Cubic HfTiIr6 from first principles

HfTiIr6 was built from TaIr3 (Pm-3m) by replacing 50% of the Ta by Hf in an ordered pattern, then replacing Ta by Ti.

VASP relaxed the cell in r2SCAN, with PBE PAW potentials (Ti_sv, Hf_pv, Ir), a 500 eV cutoff, Gaussian smearing of 0.1 eV. A copy was also relaxed with PBEsol (VASP) and the machine-learned potential SevenNet-0.

Computing times, on virtual CPUs of a shared Intel Xeon server
Method | k-points | One run
r2SCAN (VASP) | 9×9×9 | not given
r2SCAN (GPAW) | 9×9×9 | 7.6 min on 8 CPUs
PBEsol (VASP) | 9×9×9 | not given
MS1 (VASP) | 9×9×9 | not given
SevenNet-0 | n/a | under 1 s on 1 CPU
PBEsol+DMFT (w2dynamics) | 12×12×12 | not given
One run is the wall time to compute the 8-atom cell from scratch, at fixed geometry with those k-points, plus any analysis of its bands, orbitals and charges, which differs between methods. DMFT's k-points and times are for primitive cells, which can have fewer atoms, and one run covers its bands and all the iterations of its loop.

The density of states is a broadened average over interpolated bands, and can be 20% or more from the value at the Fermi level itself.

Cubic, Fm-3m (No. 225), with a = 7.804 Å
Hf 4a (0, 0, 0)
Ti 4b (0, 0, 1/2)
Ir 24d (0, 1/4, 1/4)

Method | Formation energy (eV/atom) | Volume per atom (Å³) | Bulk modulus (GPa) | Density of states at E_F (states/eV per atom)
r2SCAN | −0.824 | 14.85 | n/a | 0.71
PBEsol | −0.756 | 14.60 | n/a | 0.73
SevenNet-0 | −0.748 | 15.12 | 280 | n/a

It has no band gap in r2SCAN, and the states at the Fermi level are mainly Ir d. Dynamical mean-field theory (PBEsol+DMFT in w2dynamics; U = 3.7 eV and J = 0.57 eV on Ti d) describes the paramagnet at 600 K. Such results depend on U and J. The paramagnet is a Fermi liquid. It has a mass enhancement of 1.0 and no large unscreened d moment.

At 0 K, SevenNet-0 finds no imaginary vibration in a supercell of 64 atoms.